Orthorhombic In3GaTe3Se from first principles

The starting structure is that of InTe (Fm-3m), with 1/4 of the Te replaced by Se and 1/4 of the In replaced by Ga in one ordered arrangement.

Method
VASP relaxed the cell in r2SCAN, with PBE PAW potentials (Ga_d, Se, In_d, Te), a 450 eV cutoff, Gaussian smearing of 0.1 eV. A copy was also relaxed with PBEsol (VASP) and the machine-learned potential PET-OMAD-S.

Computing times, on virtual CPUs of a shared Intel Xeon server
Method | k-points | One run
r2SCAN (VASP) | 8×8×8 | not given
r2SCAN (GPAW) | 8×8×8 | 6.7 min on 8 CPUs
PBEsol (VASP) | 8×8×8 | not given
r2SCAN+rVV10 (VASP) | 8×8×8 | not given
PET-OMAD-S | n/a | under 1 s on 1 CPU
One run is the wall time to compute the 8-atom cell from scratch, at fixed geometry with those k-points, plus any analysis of its bands, orbitals and charges, which differs between methods.

A machine-learned potential finds that this structure, once disturbed, distorts and gains at least 10 meV per atom. The density of states is a broadened average over interpolated bands, and can be 20% or more from the value at the Fermi level itself. The k-mesh alone can make changes of about 3% in the density of states, so its trend here is hardly resolved.

Structure
data_In3GaTe3Se
_symmetry_space_group_name_H-M 'Immm'
_symmetry_Int_Tables_number 71
_cell_length_a 6.072
_cell_length_b 6.126
_cell_length_c 12.019
_cell_angle_alpha 90
_cell_angle_beta 90
_cell_angle_gamma 90
loop_
_atom_site_label
_atom_site_fract_x
_atom_site_fract_y
_atom_site_fract_z
Ga1 0 0 0.5
Se1 0.5 0 0
In1 0 0 0
In2 0.5 0 0.2383
Te1 0 0 0.2529
Te2 0 0.5 0

Properties
Formation energy (eV/atom): r2SCAN gives −0.370, PBEsol gives −0.290, PET-OMAD-S gives −0.294
Volume per atom (Å³): r2SCAN gives 27.94, PBEsol gives 27.05, PET-OMAD-S gives 26.91
Bulk modulus (GPa): PET-OMAD-S gives 49
Density of states at E_F (states/eV per atom): r2SCAN gives 0.40, PBEsol gives 0.40

It has no band gap in r2SCAN, and the states at the Fermi level are mainly Te p and In s.

Stability
At 0 K, PET-OMAD-S finds it unstable, with imaginary vibration at the zone centre (down to 72i cm⁻¹).